Computed properties of Bi3FeNi2S8 (R-3m)

This crystal was built from Ru3Fe3S8 (R-3m; itself made from Fe3O4 by substitution) by replacing Ru by Bi, then replacing 66.7% of the Fe by Ni in an ordered pattern.

We optimised the atoms and lattice with plane-wave PBE in VASP, keeping the symmetry. For comparison we relaxed it with the machine-learned potential PET-OMat-S.

Computing times, on virtual CPUs of a shared server
Method | k-points | One run
PBE (VASP) | 6×6×6 | 3.5 min on 16 CPUs
HSE06 (VASP) | 3×3×3 | 38 min on 16 CPUs
PET-OMat-S | n/a | under 1 s on 1 CPU
One run is the wall time to compute the 14-atom cell from scratch, at fixed geometry with those k-points, plus any analysis of its bands, orbitals and charges, which differs between methods.

The formation energy's elemental references include the S8 molecule. The spins were started parallel, and another order may lie lower.

The crystal is trigonal (R-3m). Its primitive cell in POSCAR format:
Bi3FeNi2S8
1.0
3.7164 2.1457 6.3355
-3.7164 2.1457 6.3355
0 -4.2914 6.3355
S Ni Fe Bi
8 2 1 3
Direct
0.7341 0.7341 0.2449
0.7551 0.2659 0.2659
0.2403 0.2403 0.2403
0.2449 0.7341 0.7341
0.2659 0.7551 0.2659
0.7597 0.7597 0.7597
0.2659 0.2659 0.7551
0.7341 0.2449 0.7341
0.876 0.876 0.876
0.124 0.124 0.124
0.5 0.5 0.5
0 0.5 0.5
0.5 0 0.5
0.5 0.5 0

Property | Method and value
Formation energy (eV/atom) | PET-OMat-S gives −0.183
Volume per atom (Å³) | PET-OMat-S gives 21.26
Bulk modulus (GPa) | PET-OMat-S gives 57

At 0 K, PET-OMat-S finds no imaginary vibration at the zone centre. Its PBE energy of mixing from Bi3Fe3S8 and Bi3Ni3S8 in the R-3m structure is −22 meV/atom.